Relaxed structures: ZrPt3

Films of ZrPt3 with (0001) faces were cut to different thicknesses. Each has the bulk's composition, and bare surfaces. The in-plane lattice was held at the bulk's, and all atoms relaxed.

The (0001) surface of ZrPt3 (P63/mmc), 6.9 Å film, relaxed in r2SCAN:
12
Lattice="5.6884 0 0 -2.8442 4.9263 0 0 0 17.6166" pbc="T T F"
Pt 0 1.601 6.519
Zr 2.844 1.642 6.524
Pt -1.458 4.126 6.519
Pt 1.458 4.126 6.519
Zr 0 0 8.808
Pt 2.844 0 8.808
Pt -1.422 2.463 8.808
Pt 1.422 2.463 8.808
Pt 1.387 0.801 11.097
Pt 4.302 0.801 11.097
Zr 0 3.284 11.093
Pt 2.844 3.325 11.097

The (0001) surface of ZrPt3 (P63/mmc), 6.9 Å film, relaxed in PBEsol:
12
Lattice="5.6539 0 0 -2.8269 4.8964 0 0 0 17.6166" pbc="T T F"
Pt 0 1.595 6.537
Zr 2.827 1.632 6.532
Pt -1.446 4.099 6.537
Pt 1.446 4.099 6.537
Zr 0 0 8.808
Pt 2.827 0 8.808
Pt -1.413 2.448 8.808
Pt 1.413 2.448 8.808
Pt 1.381 0.797 11.08
Pt 4.273 0.797 11.08
Zr 0 3.264 11.085
Pt 2.827 3.302 11.08

The (0001) surface of ZrPt3 (P63/mmc), 11.5 Å film, relaxed in r2SCAN:
20
Lattice="5.6884 0 0 -2.8442 4.9263 0 0 0 22.2332" pbc="T T F"
Pt 0 1.604 6.502
Zr 2.844 1.642 6.524
Pt -1.455 4.124 6.502
Pt 1.455 4.124 6.502
Zr 0 0 8.766
Pt -1.42 2.464 8.793
Pt 1.42 2.464 8.793
Pt 0 4.924 8.793
Pt 1.449 0.837 11.117
Pt 4.239 0.837 11.117
Zr 0 3.284 11.117
Pt 2.844 3.253 11.117
Pt -1.42 2.464 13.44
Pt 1.42 2.464 13.44
Pt 0 4.924 13.44
Zr 0 0 13.467
Pt 0 1.604 15.731
Zr 2.844 1.642 15.709
Pt -1.455 4.124 15.731
Pt 1.455 4.124 15.731

The (0001) surface of ZrPt3 (P63/mmc), 11.5 Å film, relaxed in PBEsol:
20
Lattice="5.6539 0 0 -2.8269 4.8964 0 0 0 22.2332" pbc="T T F"
Pt 0 1.597 6.535
Zr 2.827 1.632 6.545
Pt -1.444 4.098 6.535
Pt 1.444 4.098 6.535
Zr 0 0 8.785
Pt -1.412 2.449 8.808
Pt 1.412 2.449 8.808
Pt 0 4.894 8.808
Pt 1.442 0.832 11.117
Pt 4.212 0.832 11.117
Pt 2.827 3.232 11.117
Zr 0 3.264 11.117
Zr 0 0 13.448
Pt -1.412 2.449 13.425
Pt 1.412 2.449 13.425
Pt 0 4.894 13.425
Pt 0 1.597 15.698
Zr 2.827 1.632 15.688
Pt -1.444 4.098 15.698
Pt 1.444 4.098 15.698

The (0001) surface of ZrPt3 (P63/mmc), 16.2 Å film, relaxed in r2SCAN:
28
Lattice="5.6884 0 0 -2.8442 4.9263 0 0 0 26.8498" pbc="T T F"
Pt 0 1.606 6.488
Zr 2.844 1.642 6.51
Pt -1.453 4.123 6.488
Pt 1.453 4.123 6.488
Zr 0 0 8.74
Pt -1.42 2.465 8.782
Pt 1.42 2.465 8.782
Pt 0 4.924 8.782
Pt 1.451 0.838 11.106
Pt 4.237 0.838 11.106
Zr 0 3.284 11.104
Pt 2.844 3.25 11.106
Zr 0 0 13.425
Pt 2.844 0 13.425
Pt -1.422 2.463 13.425
Pt 1.422 2.463 13.425
Zr 2.844 1.642 15.745
Pt 0 1.676 15.744
Pt -1.393 4.088 15.744
Pt 1.393 4.088 15.744
Zr 0 0 18.11
Pt 2.844 0.003 18.068
Pt 1.425 2.462 18.068
Pt 4.264 2.462 18.068
Zr 0 3.284 20.34
Pt 1.391 0.803 20.362
Pt 4.298 0.803 20.362
Pt 2.844 3.32 20.362

The (0001) surface of ZrPt3 (P63/mmc), 16.2 Å film, relaxed in PBEsol:
28
Lattice="5.6539 0 0 -2.8269 4.8964 0 0 0 26.8498" pbc="T T F"
Pt 0 1.598 6.536
Zr 2.827 1.632 6.547
Pt -1.443 4.097 6.536
Pt 1.443 4.097 6.536
Zr 0 0 8.775
Pt -1.411 2.449 8.812
Pt 1.411 2.449 8.812
Pt 0 4.894 8.812
Pt 1.443 0.833 11.122
Pt 4.211 0.833 11.122
Pt 2.827 3.23 11.122
Zr 0 3.264 11.118
Zr 0 0 13.425
Pt 2.827 0 13.425
Pt -1.413 2.448 13.425
Pt 1.413 2.448 13.425
Zr 2.827 1.632 15.732
Pt 0 1.666 15.728
Pt -1.384 4.063 15.728
Pt 1.384 4.063 15.728
Pt 2.827 0.002 18.038
Pt 1.415 2.447 18.038
Pt 4.238 2.447 18.038
Zr 0 0 18.074
Pt 1.384 0.799 20.314
Pt 4.27 0.799 20.314
Zr 0 3.264 20.302
Pt 2.827 3.298 20.314

The (0001) surface of ZrPt3 (P63/mmc), 20.8 Å film, relaxed in r2SCAN:
36
Lattice="5.6884 0 0 -2.8442 4.9263 0 0 0 31.4663" pbc="T T F"
Pt 0 1.607 6.473
Zr 2.844 1.642 6.498
Pt -1.453 4.123 6.473
Pt 1.453 4.123 6.473
Zr 0 0 8.72
Pt -1.419 2.465 8.769
Pt 1.419 2.465 8.769
Pt 0 4.923 8.769
Pt 1.451 0.838 11.094
Pt 4.237 0.838 11.094
Zr 0 3.284 11.088
Pt 2.844 3.251 11.094
Zr 0 0 13.4
Pt 2.844 0.001 13.413
Pt 1.423 2.463 13.413
Pt 4.266 2.463 13.413
Zr 2.844 1.642 15.733
Pt 0 1.677 15.733
Pt -1.392 4.088 15.733
Pt 1.392 4.088 15.733
Zr 0 0 18.067
Pt 2.844 0.001 18.053
Pt 1.423 2.463 18.053
Pt 4.266 2.463 18.053
Pt 1.451 0.838 20.373
Pt 4.237 0.838 20.373
Zr 0 3.284 20.379
Pt 2.844 3.251 20.373
Zr 0 0 22.746
Pt -1.419 2.465 22.698
Pt 1.419 2.465 22.698
Pt 0 4.923 22.698
Pt 0 1.607 24.993
Zr 2.844 1.642 24.968
Pt -1.453 4.123 24.993
Pt 1.453 4.123 24.993

The (0001) surface of ZrPt3 (P63/mmc), 20.8 Å film, relaxed in PBEsol:
36
Lattice="5.6539 0 0 -2.8269 4.8964 0 0 0 31.4663" pbc="T T F"
Pt 0 1.599 6.537
Zr 2.827 1.632 6.549
Pt -1.443 4.097 6.537
Pt 1.443 4.097 6.537
Zr 0 0 8.773
Pt -1.412 2.449 8.814
Pt 1.412 2.449 8.814
Pt 0 4.894 8.814
Pt 1.443 0.833 11.125
Pt 4.211 0.833 11.125
Pt 2.827 3.23 11.125
Zr 0 3.264 11.117
Zr 0 0 13.417
Pt 2.827 0.001 13.429
Pt 1.414 2.448 13.429
Pt 4.24 2.448 13.429
Zr 2.827 1.632 15.733
Pt 0 1.666 15.733
Pt -1.384 4.063 15.733
Pt 1.384 4.063 15.733
Zr 0 0 18.049
Pt 2.827 0.001 18.038
Pt 1.414 2.448 18.038
Pt 4.24 2.448 18.038
Pt 1.443 0.833 20.342
Pt 4.211 0.833 20.342
Pt 2.827 3.23 20.342
Zr 0 3.264 20.35
Zr 0 0 22.693
Pt -1.412 2.449 22.652
Pt 1.412 2.449 22.652
Pt 0 4.894 22.652
Pt 0 1.599 24.929
Zr 2.827 1.632 24.917
Pt -1.443 4.097 24.929
Pt 1.443 4.097 24.929
